Monoclinic Cu3AgCd2Si2Se4Te4 from first principles

This crystal was modelled from Cu2CdSiS2Te2 (Fmm2) by replacing 25% of the Cu by Ag in an ordered pattern, then replacing S by Se.

r2SCAN: meta-GGA DFT (VASP), gave the structure
HSE06: hybrid DFT (VASP), at the r2SCAN geometry
PBEsol: plane-wave DFT (VASP), relaxed for itself

Computing times, on virtual CPUs of a shared Intel Xeon server
Method | k-points | One run
r2SCAN (VASP) | 4×4×3 | not given
r2SCAN (GPAW) | 4×4×3 | 49 min on 8 CPUs
PBEsol (VASP) | 4×4×3 | not given
r2SCAN+D4 (VASP) | 4×4×3 | not given
TASK (GPAW) | 4×4×3 | 5.4 min on 6 CPUs
HSE06 (VASP) | 2×2×2 | not given
HSE12s (VASP) | 2×2×2 | not given
One run is the wall time to compute the 16-atom cell from scratch, at fixed geometry with those k-points, plus any analysis of its bands, orbitals and charges, which differs between methods.

Spin-orbit coupling is left out of the properties listed below, though the crystal holds Te.

Monoclinic, C2 (No. 5), with a = 8.556 Å, b = 11.475 Å, c = 8.458 Å, β = 90.5°
Si 4c (0.245, 0.9678, 0.255)
Se 4c (0.233, 0.8523, 0.031), 4c (0.250, 0.3422, 0.528)
Ag 2a (0, 0.2432, 0)
Cu 2b (0, 0.7360, 1/2), 2a (0, 0.7325, 0), 2b (0, 0.2426, 1/2)
Cd 4c (0.246, 0.4680, 0.252)
Te 4c (0.018, 0.1054, 0.263), 4c (0.476, 0.1080, 0.251)

Cd has 2 Se at 2.75 and 2 Te at 2.81 to 2.82 Å; Si has 2 Se at 2.31 to 2.33 and 2 Te at 2.51 to 2.55 Å; Cu has 2 Se at 2.43 to 2.47 and 2 Te at 2.55 to 2.58 Å.

Band gap (eV): r2SCAN gives 0.52, HSE06 gives 1.08, PBEsol gives 0.15
Formation energy (eV/atom): r2SCAN gives −0.325, PBEsol gives −0.221
Volume per atom (Å³): r2SCAN gives 25.95, PBEsol gives 25.34
Harmonic-mean electron mass (m_e): r2SCAN gives 0.099
Harmonic-mean hole mass (m_e): r2SCAN gives 0.28

In r2SCAN the gap is direct; the valence edge is mainly Te p and Cu d.

At 0 K, the machine-learned potential MACE-MPA-0 finds no imaginary vibration at the zone centre.